Crystal record: Ga2AlP2As (P3m1)

The starting structure is that of GaP (F-43m), with 1/3 of the Ga replaced by Al and 1/3 of the P replaced by As in one ordered arrangement.

PBE: plane-wave DFT (VASP), gave the structure
G0W0@PBE: many-body GW (ABINIT), at the PBE geometry
PET-MAD-S 1.6: machine-learned potential, relaxed for itself
MS2: meta-GGA DFT (GPAW), relaxed for itself

Computing times, on virtual CPUs of a shared server
Method | k-points | One run
PBE (VASP) | 7×7×3 | not given
MS2 (GPAW) | 7×7×3 | 81 s on 2 CPUs
PBE0@PBE (GPAW) | 4×4×2 | 39 s on 1 CPU
G0W0@PBE (ABINIT) | 3×3×1 | not given
PET-MAD-S 1.6 | n/a | under 1 s on 1 CPU
One run is the wall time to compute the 6-atom cell from scratch, at fixed geometry with those k-points, plus any analysis of its bands, orbitals and charges, which differs between methods.

The G0W0@PBE gap is rough, as its k-mesh is coarse. The formation energy's elemental references include orthorhombic P.

Property | Method and value
Band gap (eV) | PBE gives 1.17, G0W0@PBE gives 1.70, MS2 gives 1.58
Formation energy (eV/atom) | PBE gives −0.450, PET-MAD-S 1.6 gives −0.557
Volume per atom (Å³) | PBE gives 21.77, PET-MAD-S 1.6 gives 21.14, MS2 gives 21.38
Bulk modulus (GPa) | PBE gives 73, PET-MAD-S 1.6 gives 74
Harmonic-mean electron mass (m_e) | PBE gives 0.104, MS2 gives 0.365
Harmonic-mean hole mass (m_e) | PBE gives 0.18, MS2 gives 0.22
Shear modulus (GPa) | PBE gives 46, PET-MAD-S 1.6 gives 46

In PBE the gap is direct; the conduction edge is mainly Ga s and P s. The hybrid PBE0@PBE in the program GPAW disagrees on the band gap, giving 2.66 eV.

At 0 K, PBE finds no imaginary vibration at the zone centre.

The crystal is trigonal (P3m1). Its primitive cell in extended XYZ format, in Å:
6
Lattice="3.948 0 0 -1.974 3.419 0 0 0 9.6763" pbc="T T T"
Al 0 2.279 3.295
P 0 0 7.226
P 1.974 1.14 4.053
Ga 0 0 9.607
Ga 1.974 1.14 6.451
As 0 2.279 0.817

Al has 1 As at 2.48 and 3 P at 2.40 Å.